Orthorhombic Co3Pt2PdNi6 from first principles

This crystal was modelled from Fe3Pt2PdNi6 (Pmm2; itself made from Ni3Fe by substitution) by replacing Fe by Co.

Structure relaxed by PBEsol in our DFT code. Also run on that structure: the hybrid HSE06 (our DFT code). Relaxed separately: the machine-learned potential SevenNet-l3i5.

Computing times, on virtual CPUs of a shared AMD EPYC server
Method | k-points | One run
PBEsol (our DFT code) | 9×9×3 | 2 min on 2 CPUs
r2SCAN (VASP) | 9×9×3 | not given
HSE06 (our DFT code) | 9×9×3 | 5.1 min on 16 CPUs
SevenNet-l3i5 | n/a | under 1 s on 1 CPU
One run is the wall time to compute the 12-atom cell from scratch, at fixed geometry with those k-points, plus any analysis of its bands, orbitals and charges, which differs between methods.

HSE06 tends to make a metal's bands too wide and its moments too large, so a GGA is often nearer to measurement. Bulk Co3Pt2PdNi6 was computed with parallel spins. At its relaxed geometry under PBEsol, one antiparallel start ends about 20 meV per magnetic atom higher, and no other order was tried.

data_Co3Pt2PdNi6
_symmetry_space_group_name_H-M 'Pmm2'
_symmetry_Int_Tables_number 25
_cell_length_a 3.584
_cell_length_b 3.619
_cell_length_c 10.769
_cell_angle_alpha 90
_cell_angle_beta 90
_cell_angle_gamma 90
loop_
_atom_site_label
_atom_site_fract_x
_atom_site_fract_y
_atom_site_fract_z
Co1 0 0 0.0043
Co2 0 0 0.6578
Co3 0 0 0.3372
Ni1 0 0.5 0.8243
Ni2 0 0.5 0.505
Ni3 0.5 0 0.5041
Ni4 0.5 0.5 0.6592
Ni5 0 0.5 0.1705
Ni6 0.5 0 0.1712
Pd1 0.5 0.5 0.0048
Pt1 0.5 0 0.8243
Pt2 0.5 0.5 0.3372

At 0 K, SevenNet-l3i5 finds no imaginary vibration in a supercell of 48 atoms.

Formation energy (eV/atom): PBEsol gives −0.010, SevenNet-l3i5 gives −0.028
Spin moment per atom (μB): PBEsol gives 0.86, HSE06 gives 1.06
Volume per atom (Å³): PBEsol gives 11.64, SevenNet-l3i5 gives 12.18
Bulk modulus (GPa): SevenNet-l3i5 gives 211

It has no band gap in PBEsol, and the states at the Fermi level are mainly Ni d and Co d. It has none in HSE06 either.